Crystal record: Ca2CuAuN (P4/mmm)

Ca2CuAuN was built from Ca2NiAuN (P4/mmm) by replacing Ni by Cu.

How was it computed?
Structure relaxed by r2SCAN in our DFT code. Relaxed separately: the hybrid HSE06 (our DFT code).

Computing times, on virtual CPUs of a shared AMD EPYC server
Method | k-points | One run
r2SCAN (our DFT code) | 7×7×10 | 29 s on 1 CPU
r2SCAN+rVV10 (our DFT code) | 7×7×10 | 21 s on 1 CPU
OFR2 (VASP) | 7×7×10 | not given
HSE06 (our DFT code) | 6×6×8 | 1.7 min on 2 CPUs
One run is the wall time to compute the 5-atom cell from scratch, at fixed geometry with those k-points, plus any analysis of its bands, orbitals and charges, which differs between methods.

The plasma energy is the unscreened one, from the bands' slopes on the Fermi surface, which was sampled on a fine grid of its own, and not on the k-mesh. It is not the plasmon's energy, which is shifted by transitions between bands. Among metals that have been measured, Drude fits to optical data mostly come within 10% of such values for simple and noble metals. They are up to about 40% lower for transition metals and their compounds, and lower still for strongly correlated ones. The mean over directions is a root mean square, and can be far from the value in any one direction: here the values in the basal plane and along c differ by a factor of up to 1.7. Spin-orbit coupling can matter with Au: in tests on metals with 5d elements, it lowered the plasma energy by 5% typically and 17% at most. The resistivity is only the part that phonons cause in a perfect, ordered crystal, by the Boltzmann equation with harmonic phonons and no thermal expansion. In tests, half of 74 compounds measured 1.1 to 2 times r2SCAN's value, or 1.2 to 2.1 times PBEsol's, in part from their defects. A quarter measured more, carbides often several times as much, and a few about a third less than was computed. Spin-orbit coupling is left out, and can matter with Au: in tests with Ta, W, Re, Ir and Pt, leaving it out put the resistivity 4 to 36% low. The mean over directions is the inverse of the mean conductivity, and is near a polycrystal's value. HSE06 tends to make a metal's bands too wide and its moments too large, so a GGA is often nearer to measurement.

Where are the atoms?
The crystal is tetragonal (P4/mmm). Its primitive cell in JSON:
{"lattice_angstrom": [[4.9448, 0.0, 0.0], [0.0, 4.9448, 0.0], [0.0, 0.0, 3.751]], "species": ["N", "Ca", "Ca", "Cu", "Au"], "fractional": [[0.0, 0.0, 0.5], [0.0, 0.5, 0.5], [0.5, 0.0, 0.5], [0.0, 0.0, 0.0], [0.5, 0.5, 0.0]]}

What does the calculation predict?
Method | Formation energy (eV/atom) | Volume per atom (Å³) | Resistivity from phonons at 300 K (mean over directions), in μΩ cm | Drude plasma energy (mean over directions), in eV
r2SCAN | −0.674 | 18.34 | 16.2 | 4.38
HSE06 | −0.531 | 18.71 | n/a | n/a

It has no band gap in r2SCAN. It has none in HSE06 either.

What is known of its stability?
At 0 K, r2SCAN finds no imaginary vibration in a supercell of 80 atoms.